Relaxed structures: Zr5In2Sn

In Zr5In2Sn, every Sn atom was replaced by Ge, Cd or Pb. Each began in the structure of Zr5In2Sn, and the atoms and the lattice relaxed within its symmetry.

Zr5In2Ge (I4/mmm), relaxed in PBEsol (VASP):
{"group": "I4/mmm", "cell": {"a": 4.34, "c": 17.375}, "sites": [["Ge", "2b", 0, 0, 0.5], ["In", "4e", 0, 0, 0.2495], ["Zr", "2a", 0, 0, 0], ["Zr", "8g", 0, 0.5, 0.1187]]}

Zr5In2Cd (I4/mmm), relaxed in PBEsol (VASP):
{"group": "I4/mmm", "cell": {"a": 4.42, "c": 17.452}, "sites": [["Cd", "2b", 0, 0, 0.5], ["In", "4e", 0, 0, 0.2498], ["Zr", "2a", 0, 0, 0], ["Zr", "8g", 0, 0.5, 0.1254]]}

Zr5In2Pb (I4/mmm), relaxed in PBEsol (VASP):
{"group": "I4/mmm", "cell": {"a": 4.445, "c": 17.566}, "sites": [["In", "4e", 0, 0, 0.2493], ["Pb", "2b", 0, 0, 0.5], ["Zr", "2a", 0, 0, 0], ["Zr", "8g", 0, 0.5, 0.1264]]}

Zr5In2Ge (I4/mmm), held on the lattice of Zr5In2Sn, relaxed in r2SCAN (VASP):
{"group": "I4/mmm", "cell": {"a": 4.456, "c": 17.862}, "sites": [["Ge", "2b", 0, 0, 0.5], ["In", "4e", 0, 0, 0.2497], ["Zr", "2a", 0, 0, 0], ["Zr", "8g", 0, 0.5, 0.1194]]}

Zr5In2Ge (I4/mmm), held on the lattice of Zr5In2Sn, relaxed in PBEsol (VASP):
{"group": "I4/mmm", "cell": {"a": 4.416, "c": 17.567}, "sites": [["Ge", "2b", 0, 0, 0.5], ["In", "4e", 0, 0, 0.2496], ["Zr", "2a", 0, 0, 0], ["Zr", "8g", 0, 0.5, 0.1185]]}
